Relaxed structures: InGaPAs

In InGaPAs, one P atom in 8 (next to 3 Ga and 1 In) was replaced by Si or S. All runs used one cell of 32 atoms, in which the atoms and the lattice relaxed.

InGaPAs (Cm), relaxed in PBE:
{"group": "Cm", "cell": {"a": 15.324, "b": 4.107, "c": 7.171, "beta": 117.59}, "sites": [["As", "2a", 0.1886, 0, 0.5327], ["As", "2a", 0.427, 0, 0.0775], ["Ga", "2a", 0.0042, 0.5, 0.8346], ["Ga", "2a", 0.2426, 0, 0.9136], ["In", "2a", 0.2577, 0.5, 0.419], ["In", "2a", 0.4957, 0.5, 0.3315], ["P", "2a", 0.1849, 0.5, 0.0101], ["P", "2a", 0.4474, 0.5, 0.6289]]}

Si substituting for P (next to 3 Ga and 1 In) in InGaPAs (Cm), 1 in 8, spin-polarized, relaxed in PBE:
32
Lattice="0 8.1665 0 3.3649 4.0833 -6.367 -12.1035 -4.0833 -6.3152" pbc="T T T"
Ga -9.27 2.042 -11.56
Ga -9.254 6.125 -11.575
P -7.093 2.042 -10.392
Si -7.111 6.125 -10.399
Ga -6.889 -0.002 -9.068
Ga -6.889 4.086 -9.068
In -3.251 2.042 -8.513
In -3.302 6.125 -8.526
As -4.75 4.063 -7.744
As -4.75 8.187 -7.744
As -0.947 6.125 -7.372
As -8.647 0.03 -7.33
As -8.647 4.053 -7.33
As -0.912 10.208 -7.347
In -8.469 -2.042 -5.725
In -8.449 2.042 -5.651
In -0.723 4.099 -5.732
In -0.723 8.151 -5.732
Ga -4.877 -0.001 -5.229
Ga -4.877 4.085 -5.229
P -6.069 2.042 -4.658
P 1.62 4.086 -4.68
P -6.097 6.125 -4.658
P 1.62 8.164 -4.68
P -2.723 4.085 -4.061
P -2.723 8.165 -4.061
Ga -2.526 2.042 -2.705
Ga -2.524 6.125 -2.716
In 1.101 4.093 -2.17
In 1.101 8.156 -2.17
As -0.369 2.042 -1.406
As -0.395 6.125 -1.418

S substituting for P (next to 3 Ga and 1 In) in InGaPAs (Cm), 1 in 8, relaxed in PBE:
32
Lattice="0 8.3338 0 3.3475 4.1669 -6.3387 -11.9924 -4.1669 -6.2615" pbc="T T T"
Ga -9.177 2.083 -11.508
P -7.008 2.083 -10.362
S -7.026 6.25 -10.323
Ga -6.834 0.087 -8.99
Ga -6.834 4.08 -8.99
In -3.242 2.083 -8.448
In -3.266 6.25 -8.448
As -4.685 4.16 -7.716
As -4.685 8.341 -7.716
As -8.592 -0.024 -7.256
As -8.592 4.191 -7.256
As -0.914 6.25 -7.281
As -0.896 10.417 -7.275
In -8.312 -2.083 -5.656
In -8.292 2.083 -5.741
In -0.699 4.169 -5.707
In -0.699 8.332 -5.707
Ga 2.728 10.417 -5.271
Ga -4.833 -0.001 -5.193
Ga -4.833 4.168 -5.193
P -5.994 2.083 -4.601
P 1.669 4.177 -4.639
P -5.977 6.25 -4.601
P 1.669 8.324 -4.639
P -2.683 4.166 -4.016
P -2.683 8.334 -4.016
Ga -2.545 2.083 -2.714
Ga -2.534 6.25 -2.713
In 1.042 4.156 -2.154
In 1.042 8.344 -2.154
As -0.386 2.083 -1.417
As -0.36 6.25 -1.425
